Monoclinic Zn5HgSTe5 from first principles

This crystal was modelled from Cd5HgSTe5 (Cm; itself made from CdTe by substitution) by replacing Cd by Zn.

PBEsol: plane-wave DFT (VASP), gave the structure
PBE0@PBE: hybrid DFT (GPAW), at the PBEsol geometry
PET-OMat-S: machine-learned potential, relaxed for itself

Computing times, on virtual CPUs of a shared server
Method | k-points | One run
PBEsol (VASP) | 6×6×3 | not given
GLLB-SC (GPAW) | 6×6×3 | 4.1 min on 4 CPUs
PBE0@PBE (GPAW) | 3×3×2 | 6.3 min on 4 CPUs
PET-OMat-S | n/a | under 1 s on 1 CPU
One run is the wall time to compute the 12-atom cell from scratch, at fixed geometry with those k-points, plus any analysis of its bands, orbitals and charges, which differs between methods.

Spin-orbit coupling is left out of the properties listed below, though the crystal holds Hg and Te. The formation energy's elemental references include the S8 molecule.

The crystal is monoclinic (Cm). Its primitive cell in fractional coordinates:
a, b, c = 4.252, 8.22, 10.109 Å; α, β, γ = 105.24°, 90°, 104.99°
S 0.4027 0.8055 0.9321
Zn 0.5431 0.0862 0.0982
Zn 0.2893 0.5787 0.0441
Zn 0.2242 0.4484 0.4349
Zn 0.9434 0.8868 0.3898
Zn 0.8876 0.7752 0.8049
Te 0.6872 0.3743 0.0028
Te 0.3492 0.6984 0.312
Te 0.066 0.1321 0.2592
Te 0.9995 0.9991 0.6562
Te 0.7445 0.489 0.5938
Hg 0.6131 0.2262 0.722

Hg has 4 Te at 2.74 to 2.76 Å.

At 0 K, PET-OMat-S finds no imaginary vibration in a supercell of 24 atoms.

Property | Method and value
Band gap (eV) | PBEsol gives 0.46, PBE0@PBE gives 2.06
Formation energy (eV/atom) | PBEsol gives −0.368, PET-OMat-S gives −0.425
Volume per atom (Å³) | PBEsol gives 27.37, PET-OMat-S gives 29.01
Bulk modulus (GPa) | PET-OMat-S gives 43
Harmonic-mean electron mass (m_e) | PBEsol gives 0.082
Harmonic-mean hole mass (m_e) | PBEsol gives 0.17

In PBEsol the gap is direct; the valence edge is mainly Te p; the conduction edge is mainly Zn s and Te s. The force field Stillinger-Weber disagrees on the bulk modulus, giving 63 GPa.